Relaxed structures: MgO

In MgO, a fraction x of the O atoms was replaced by Se. Every composition used one cell of 8 atoms with 4 of these sites, and the atoms and the lattice relaxed.

MgO (Fm-3m), relaxed in PBEsol+D3 (SIESTA):
{"group": "Fm-3m", "cell": {"a": 4.212}, "sites": [["Mg", "4a", 0, 0, 0], ["O", "4b", 0, 0, 0.5]]}

Mg4SeO3 (Pm-3m), unstable to distortion according to a learned potential, relaxed in r2SCAN (VASP):
{"group": "Pm-3m", "cell": {"a": 4.639}, "sites": [["Mg", "1a", 0, 0, 0], ["Mg", "3c", 0, 0.5, 0.5], ["O", "3d", 0, 0, 0.5], ["Se", "1b", 0.5, 0.5, 0.5]]}

Mg4SeO3 (Pm-3m), unstable to distortion according to a learned potential, relaxed in LDA (Quantum ESPRESSO):
{"group": "Pm-3m", "cell": {"a": 4.594}, "sites": [["Mg", "1a", 0, 0, 0], ["Mg", "3c", 0, 0.5, 0.5], ["O", "3d", 0, 0, 0.5], ["Se", "1b", 0.5, 0.5, 0.5]]}

Mg4SeO3 (Pm-3m), unstable to distortion according to a learned potential, relaxed in PBEsol+D3 (SIESTA):
{"group": "Pm-3m", "cell": {"a": 4.646}, "sites": [["Mg", "1a", 0, 0, 0], ["Mg", "3c", 0, 0.5, 0.5], ["O", "3d", 0, 0, 0.5], ["Se", "1b", 0.5, 0.5, 0.5]]}

Mg4Se3O (Pm-3m), unstable to distortion according to a learned potential, relaxed in r2SCAN (VASP):
{"group": "Pm-3m", "cell": {"a": 5.245}, "sites": [["Mg", "1b", 0.5, 0.5, 0.5], ["Mg", "3d", 0, 0, 0.5], ["O", "1a", 0, 0, 0], ["Se", "3c", 0, 0.5, 0.5]]}

Mg4Se3O (Pm-3m), unstable to distortion according to a learned potential, relaxed in LDA (Quantum ESPRESSO):
{"group": "Pm-3m", "cell": {"a": 5.182}, "sites": [["Mg", "1b", 0.5, 0.5, 0.5], ["Mg", "3d", 0, 0, 0.5], ["O", "1a", 0, 0, 0], ["Se", "3c", 0, 0.5, 0.5]]}

Mg4Se3O (Pm-3m), unstable to distortion according to a learned potential, relaxed in PBEsol+D3 (SIESTA):
{"group": "Pm-3m", "cell": {"a": 5.242}, "sites": [["Mg", "1b", 0.5, 0.5, 0.5], ["Mg", "3d", 0, 0, 0.5], ["O", "1a", 0, 0, 0], ["Se", "3c", 0, 0.5, 0.5]]}
